Relaxed structures: Si2N2O

One point defect at a time was put into Si2N2O: N vacancy; Si vacancy. The perfect cell has 30 atoms. Its lattice was held, and the atoms relaxed.

A neutral N vacancy in Si2N2O (Cmc21), 30-atom cell, spin-polarized, relaxed in r2SCAN (VASP):
29
Lattice="-4.4441 2.7508 -4.8559 4.4441 2.7508 -4.8559 0 -5.5016 -4.8559" pbc="T T T"
O 0.065 1.141 -13.232
O -0.09 -1.294 -10.964
Si 1.497 -0.944 -10.901
Si -1.646 -0.831 -10.767
N 2.016 -0.692 -9.241
N -1.995 -0.65 -9.095
O 0.015 1.121 -8.708
Si 1.594 0.81 -8.477
Si 2.914 -1.924 -8.379
Si -1.571 0.878 -8.418
Si -2.777 -1.91 -8.123
N 1.968 0.663 -6.789
N 2.506 3.365 -6.779
N 2.474 -2.084 -6.714
N -1.879 0.828 -6.722
N -2.594 3.486 -6.711
O -0.017 -1.16 -6.273
Si -1.591 -0.761 -6.115
Si 1.56 -0.823 -5.998
Si 2.89 1.882 -5.98
Si -2.866 1.993 -5.914
N -1.989 -0.676 -4.42
N 1.951 -0.642 -4.329
N 2.513 2.079 -4.305
N -2.453 2.136 -4.235
O -0.007 1.123 -3.84
Si -1.579 0.804 -3.598
Si 1.563 0.85 -3.547
O 0.027 -1.197 -1.292

A neutral Si vacancy in Si2N2O (Cmc21), 30-atom cell, spin-polarized, relaxed in r2SCAN (VASP):
29
Lattice="-4.4441 2.7508 -4.8559 4.4441 2.7508 -4.8559 0 -5.5016 -4.8559" pbc="T T T"
O -0.019 -1.265 -11.086
Si 1.537 -0.867 -10.864
Si -1.572 -0.85 -10.846
N 1.873 -0.705 -9.151
N -1.732 -0.7 -9.141
O 0.018 1.203 -8.622
Si 2.863 -1.93 -8.417
Si -1.553 0.848 -8.384
Si 1.584 0.838 -8.398
N 2.509 -2.087 -6.742
N -1.923 0.717 -6.721
N 1.965 0.674 -6.728
N -2.527 3.432 -6.713
N 2.52 3.414 -6.71
N -2.602 -2.032 -6.495
O 0.009 -1.138 -6.257
Si -1.559 -0.799 -5.991
Si 1.584 -0.839 -5.987
Si 2.891 1.905 -5.955
Si -2.878 1.933 -5.947
N -1.904 -0.683 -4.284
N 1.924 -0.703 -4.299
N -2.576 1.973 -4.251
N 2.519 2.04 -4.282
O -0.131 -4.101 -4.024
O 0.009 1.193 -3.792
Si -1.54 0.822 -3.514
Si 1.571 0.814 -3.536
O 0.01 -1.19 -1.344
